Relaxed structures: InGa2B2Sb5

Films of InGa2B2Sb5 with (11-20) faces were cut to different thicknesses. Each has the bulk's composition, and bare surfaces. Indices refer to the conventional cell of the ordered crystal (R3m). The in-plane lattice was held at the bulk's, and all atoms relaxed.

The (11-20) surface of InGa2B2Sb5 (R3m), 4.1 Å film, relaxed in r2SCAN:
20
Lattice="17.4393 -0.0211 0 -0.973 7.0997 0 0 0 15.0491" pbc="T T F"
Sb 4.653 1.724 5.943
Sb 11.512 0.079 6.08
Sb 14.726 3.142 6.127
Sb 7.126 4.376 6.677
Sb -0.124 5.773 6.695
B 6.483 2.247 7.133
Ga 13.797 0.894 7.161
B 16.642 3.647 7.192
In 2.53 6.642 7.311
Ga 9.589 5.09 7.378
Ga 10.076 1.54 7.671
In 3.016 3.092 7.739
B 17.128 0.097 7.857
Ga 13.31 4.444 7.888
B 5.996 5.797 7.916
Sb 7.613 0.826 8.372
Sb 0.363 2.223 8.354
Sb 14.24 6.692 8.922
Sb 11.025 3.629 8.969
Sb 4.167 5.273 9.106

The (11-20) surface of InGa2B2Sb5 (R3m), 4.1 Å film, relaxed in PBEsol:
20
Lattice="17.4355 0.0019 0 -0.9635 7.0306 0 0 0 15.0491" pbc="T T F"
Sb 4.659 1.727 5.944
Sb 11.519 0.094 6.076
Sb 14.743 3.137 6.116
Sb 7.126 4.329 6.678
Sb -0.115 5.706 6.695
B 6.477 2.224 7.139
Ga 13.793 0.913 7.174
B 16.641 3.627 7.198
In 2.531 6.591 7.305
Ga 9.586 5.058 7.385
Ga 10.067 1.543 7.664
In 3.013 3.075 7.744
B 17.122 0.112 7.851
Ga 13.312 4.428 7.875
B 5.995 5.739 7.91
Sb 7.608 0.813 8.372
Sb 0.367 2.191 8.355
Sb 14.262 6.653 8.933
Sb 11.037 3.609 8.973
Sb 4.177 5.242 9.105

The (11-20) surface of InGa2B2Sb5 (R3m), 6.1 Å film, relaxed in r2SCAN:
30
Lattice="17.4393 -0.0211 0 -0.973 7.0997 0 0 0 17.0983" pbc="T T F"
Sb 11.253 0.459 6.047
Sb 4.649 2.114 6.12
Sb 14.739 3.265 6.192
In 2.553 6.736 6.634
Ga 13.777 0.91 6.726
Ga 9.775 5.188 6.924
Sb 7.208 4.345 7.074
Sb -0.144 5.734 7.074
B 6.301 2.273 7.684
B 16.416 3.642 7.684
B 17.16 -0.02 8.549
Sb 7.754 0.758 8.549
Ga 10.387 1.037 8.549
Sb 0.408 2.133 8.549
In 3.193 2.521 8.549
Sb 11.086 3.638 8.549
Ga 13.706 3.902 8.549
Sb 3.934 5.265 8.549
B 6.115 5.713 8.549
Sb 14.003 6.563 8.549
B 6.301 2.273 9.414
B 16.416 3.642 9.415
Sb 7.208 4.345 10.024
Sb -0.144 5.734 10.024
Ga 9.775 5.188 10.174
Ga 13.777 0.91 10.373
In 2.553 6.736 10.465
Sb 14.739 3.265 10.906
Sb 4.649 2.114 10.978
Sb 11.253 0.459 11.051

The (11-20) surface of InGa2B2Sb5 (R3m), 6.1 Å film, relaxed in PBEsol:
30
Lattice="17.4355 0.0019 0 -0.9635 7.0306 0 0 0 17.0983" pbc="T T F"
Sb 11.249 0.519 6.039
Sb 4.688 2.127 6.137
Sb 14.77 3.27 6.194
In 2.563 6.688 6.653
Ga 13.752 0.943 6.761
Ga 9.771 5.222 7.024
Sb 7.216 4.311 7.075
Sb -0.14 5.688 7.076
B 6.326 2.253 7.686
B 16.419 3.642 7.689
Sb 7.754 0.725 8.549
Ga 10.401 0.951 8.549
Sb 0.404 2.099 8.549
In 3.196 2.434 8.549
Sb 11.062 3.569 8.549
Ga 13.683 3.822 8.549
Sb 3.93 5.174 8.549
B 6.096 5.632 8.549
Sb 13.996 6.486 8.549
B 16.165 7.025 8.549
B 6.326 2.253 9.413
B 16.419 3.642 9.41
Sb 7.216 4.311 10.023
Sb -0.14 5.688 10.023
Ga 9.771 5.222 10.075
Ga 13.752 0.943 10.337
In 2.563 6.688 10.445
Sb 14.77 3.27 10.904
Sb 4.688 2.127 10.961
Sb 11.249 0.519 11.06

The (11-20) surface of InGa2B2Sb5 (R3m), 8.2 Å film, relaxed in r2SCAN:
40
Lattice="17.4393 -0.0211 0 -0.973 7.0997 0 0 0 19.1475" pbc="T T F"
Sb 4.69 1.904 5.807
Sb 11.287 0.384 5.985
Sb 14.729 3.288 6.053
Sb 6.932 4.505 6.697
Sb -0.301 5.913 6.688
Ga 13.773 0.932 6.793
In 2.478 6.668 6.793
Ga 9.494 5.192 6.959
B 6.506 2.254 7.095
B 16.653 3.665 7.149
In 3.178 2.676 8.148
Ga 10.293 1.215 8.331
Ga 13.563 4.119 8.336
Sb 7.597 0.926 8.592
Sb 0.323 2.337 8.587
Sb 10.933 3.762 8.578
Sb 14.146 6.67 8.612
B 16.415 7.01 8.63
Sb 3.976 5.284 8.672
B 6.231 5.622 8.67
Sb 4.463 1.734 10.475
B 6.718 2.072 10.477
Sb 14.632 3.12 10.536
B 16.901 3.46 10.517
Sb 11.42 0.212 10.57
Sb 7.11 4.476 10.555
Sb -0.164 5.887 10.561
Ga 14.049 0.569 10.811
Ga 9.807 4.765 10.817
In 2.692 6.226 11
B 17.14 0.115 11.999
B 6.019 5.804 12.053
Ga 9.98 1.642 12.188
In 2.964 3.118 12.354
Ga 13.287 4.482 12.354
Sb 7.419 0.955 12.45
Sb 0.185 2.363 12.46
Sb 14.242 6.838 13.094
Sb 10.8 3.934 13.162
Sb 4.204 5.454 13.341

The (11-20) surface of InGa2B2Sb5 (R3m), 8.2 Å film, relaxed in PBEsol:
40
Lattice="17.4355 0.0019 0 -0.9635 7.0306 0 0 0 19.1475" pbc="T T F"
Sb 4.72 1.92 5.825
Sb 11.295 0.413 5.979
Sb 14.763 3.309 6.043
Sb 6.926 4.449 6.734
Sb -0.294 5.849 6.726
Ga 13.77 0.976 6.812
In 2.476 6.649 6.846
Ga 9.486 5.182 6.994
B 6.514 2.221 7.128
B 16.658 3.647 7.179
In 3.161 2.641 8.147
Ga 10.287 1.19 8.327
Ga 13.566 4.083 8.323
Sb 7.592 0.898 8.607
Sb 0.314 2.297 8.605
Sb 10.937 3.729 8.587
Sb 14.155 6.631 8.622
B 16.413 6.962 8.648
Sb 3.987 5.232 8.691
B 6.231 5.564 8.689
Sb 4.469 1.717 10.456
B 6.712 2.049 10.458
Sb 14.637 3.115 10.525
B 16.894 3.447 10.499
Sb 7.111 4.413 10.54
Sb -0.168 5.813 10.543
Sb 11.419 0.214 10.56
Ga 14.048 0.567 10.825
Ga 9.805 4.705 10.82
In 2.679 6.157 11.001
B 17.14 0.132 11.969
B 6.032 5.737 12.02
Ga 9.968 1.666 12.153
In 2.957 3.134 12.301
Ga 13.288 4.491 12.336
Sb 7.407 0.934 12.414
Sb 0.188 2.333 12.421
Sb 14.282 6.824 13.104
Sb 10.813 3.928 13.168
Sb 4.239 5.435 13.322
